Relaxed structures: TaSi2

The amount of Ga in TaSi2 was varied, by putting it in place of one Si atom in cells of 27 and 9 atoms. In each cell the atoms and the lattice relaxed.

Ga substituting for Si in TaSi2 (P6222), 5.56% Ga, relaxed in PBEsol (VASP):
27
Lattice="4.7657 0 6.5751 -2.3892 4.1331 6.5797 -2.3892 -4.1331 6.5797" pbc="T T T"
Si -0.005 -1.32 3.289
Si 0.015 1.328 3.302
Ta -1.198 -2.069 5.479
Si 1.13 -0.652 5.478
Si -1.144 0.657 5.49
Ta 1.208 -2.07 7.628
Si -1.237 -3.461 7.683
Si -1.149 -0.654 7.674
Si 3.627 -0.648 7.667
Si 1.134 0.641 7.691
Ta -1.196 2.072 7.674
Ga -0.006 -1.358 9.867
Ta -2.419 0.019 9.862
Ta 2.406 0.019 9.872
Si -0.006 1.318 9.867
Ta -0.006 4.09 9.867
Si -1.146 0.641 12.043
Si 1.225 -3.461 12.051
Ta -1.221 -2.07 12.107
Si 1.136 -0.654 12.061
Si -3.639 -0.648 12.067
Ta 1.183 2.072 12.061
Si 1.131 0.657 14.244
Ta 1.185 -2.069 14.256
Si -1.142 -0.652 14.257
Si -0.007 -1.32 16.446
Si -0.027 1.328 16.432

Ga substituting for Si in TaSi2 (P6222), 16.7% Ga, relaxed in PBEsol (VASP):
9
Lattice="4.7817 0 -0.0082 -2.3909 4.1466 0.0041 -0.0111 0 6.6208" pbc="T T T"
Si 1.163 0.664 1.121
Ta -1.159 2.08 1.064
Si 1.253 3.508 1.1
Si -0.006 1.336 3.31
Ga 2.385 2.771 3.306
Ta -0.006 4.122 3.31
Si 3.608 0.664 5.491
Si -1.265 3.508 5.521
Ta 1.148 2.08 5.557
